Zr2PtRu3Si4 (P-4m2)

This crystal was built from Zr2PtNi3Si4 (P-4m2) by replacing Ni by Ru.

How was it computed?
r2SCAN: meta-GGA DFT (our DFT code), gave the structure
HISS+SOC: hybrid DFT (our DFT code), relaxed for itself
PBEsol: plane-wave DFT (our DFT code), relaxed for itself

Computing times, on virtual CPUs of a shared AMD EPYC server
Method | k-points | One run
r2SCAN (our DFT code) | 8×8×3 | 53 s on 1 CPU
PBEsol (our DFT code) | 8×8×3 | 33 s on 1 CPU
SCAN (VASP) | 8×8×3 | not given
HISS+SOC (our DFT code) | 8×8×3 | 2.9 min on 16 CPUs
One run is the wall time to compute the 10-atom cell from scratch, at fixed geometry with those k-points, plus any analysis of its bands, orbitals and charges, which differs between methods.

A machine-learned potential finds that this structure, once disturbed, distorts and gains at least 92 meV per atom. HISS+SOC tends to make a metal's bands too wide and its moments too large, so a GGA is often nearer to measurement. HISS is a doubly range-separated hybrid on PBE, with exact exchange only at middle range. The density of states is a broadened average over interpolated bands, and can be 20% or more from the value at the Fermi level itself.

Where are the atoms?
data_Zr2PtRu3Si4
_symmetry_space_group_name_H-M 'P-4m2'
_symmetry_Int_Tables_number 115
_cell_length_a 4.033
_cell_length_b 4.033
_cell_length_c 9.633
_cell_angle_alpha 90
_cell_angle_beta 90
_cell_angle_gamma 90
loop_
_atom_site_label
_atom_site_fract_x
_atom_site_fract_y
_atom_site_fract_z
Si1 0.5 0.5 0.5
Si2 0 0 0.5
Si3 0.5 0 0.1366
Ru1 0 0 0
Ru2 0.5 0 0.3729
Zr1 0 0.5 0.2572
Pt1 0.5 0.5 0

What is known of its stability?
At 0 K, r2SCAN finds a vibration that is very soft or unstable.

What does the calculation predict?
Property | r2SCAN | HISS+SOC | PBEsol
Formation energy (eV/atom) | −0.781 | n/a | −0.770
Volume per atom (Å³) | 15.67 | 15.31 | 15.46
Density of states at E_F (states/eV per atom) | 0.56 | 0.42 | 0.64
Highest phonon at Γ (cm⁻¹) | n/a | n/a | 498

It has no band gap in r2SCAN, and the states at the Fermi level are mainly Zr d and Ru d. It has none in HISS+SOC either. VdW-DF2 in the program VASP disagrees on the formation energy, giving −0.496 eV/atom.